Sr2In (I4/mmm)

This crystal was modelled from Mg2In (I4/mmm) by replacing Mg by Sr.

How was it computed?
r2SCAN: meta-GGA DFT (our DFT code), gave the structure
PBEsol: plane-wave DFT (our DFT code), relaxed for itself

Computing times, on virtual CPUs of a shared Intel Xeon server
Method | k-points | One run
r2SCAN (our DFT code) | 10×10×10 | 60 s on 1 CPU
PBEsol (our DFT code) | 10×10×10 | 22 s on 1 CPU
OFR2 (VASP) | 10×10×10 | not given
rSCAN (VASP) | 10×10×10 | not given
HSE06 (our DFT code) | 8×8×8 | 47 s on 6 CPUs
One run is the wall time to compute the 3-atom cell from scratch, at fixed geometry with those k-points, plus any analysis of its bands, orbitals and charges, which differs between methods.

The plasma energy is the unscreened one, from the bands' slopes on the Fermi surface, which was sampled on a fine grid of its own, and not on the k-mesh. It is not the plasmon's energy, which is shifted by transitions between bands. Among metals that have been measured, Drude fits to optical data mostly come within 10% of such values for simple and noble metals. They are up to about 40% lower for transition metals and their compounds, and lower still for strongly correlated ones. The mean over directions is a root mean square. The resistivity is only the part that phonons cause in a perfect, ordered crystal, by the Boltzmann equation with harmonic phonons and no thermal expansion. In tests, half of 74 compounds measured 1.1 to 2 times r2SCAN's value, or 1.2 to 2.1 times PBEsol's, in part from their defects. A quarter measured more, carbides often several times as much, and a few about a third less than was computed. The mean over directions is the inverse of the mean conductivity, and is near a polycrystal's value.

Where are the atoms?
Tetragonal, I4/mmm (No. 139), with a = 4.089 Å, c = 14.715 Å
Sr 4e (0, 0, 0.3664)
In 2a (0, 0, 0)

What does the calculation predict?
Method | Formation energy (eV/atom) | Volume per atom (Å³) | Resistivity from phonons at 300 K (mean over directions), in μΩ cm | Drude plasma energy (mean over directions), in eV
r2SCAN | −0.390 | 41.01 | 33.7 | 4.03
PBEsol | −0.323 | 38.77 | 35.5 | 3.86

It has no band gap in r2SCAN, and the states at the Fermi level are mainly In p and Sr d. It has none in HSE06 either.

What is known of its stability?
At 0 K, r2SCAN finds no imaginary vibration in a supercell of 81 atoms.